Trigonal GeTi3C3Sn from first principles

GeTi3C3Sn was built from GeSi3C3Sn (P3m1; itself made from SiC by substitution) by replacing Si by Ti.

How was it computed?
Structure relaxed by rVV10 in a DFT program.

Computing times, on virtual CPUs of a shared Intel Xeon (Granite Rapids) server
Method | k-points | One run
rVV10 | 12×12×3 | 84 s on 1 CPU
r2SCAN | 12×12×3 | 85 s on 1 CPU
One run is the wall time to compute the 8-atom cell from scratch, at fixed geometry with those k-points, plus any analysis of its bands, orbitals and charges, which differs between methods.

The cell's proportions changed by 35% as it relaxed. A machine-learned potential finds that this structure, once disturbed, distorts and gains at least 482 meV per atom. The density of states is a broadened average over interpolated bands, and can be 20% or more from the value at the Fermi level itself. The formation energy's elemental references include diamond-cubic C. The geometry comes from the rVV10 functional, which tends to make lattice constants too large, by up to about 3%.

What does the calculation predict?
Formation energy (eV/atom): rVV10 gives −0.046
Volume per atom (Å³): rVV10 gives 16.21
Density of states at E_F (states/eV per atom): rVV10 gives 0.58

It has no band gap in rVV10, and the states at the Fermi level are mainly Ti d.

Where are the atoms?
The crystal is trigonal (P3m1). Its primitive cell in extended XYZ format, in Å:
8
Lattice="3.5993 0 0 -1.7997 3.1171 0 0 0 11.558" pbc="T T T"
C 1.8 1.039 8.005
C 0 2.078 3.293
C 0 0 5.441
Ti 0 2.078 5.281
Ti 0 0 7.536
Ti 0 0 3.169
Ge 0 0 0.419
Sn 1.8 1.039 10.222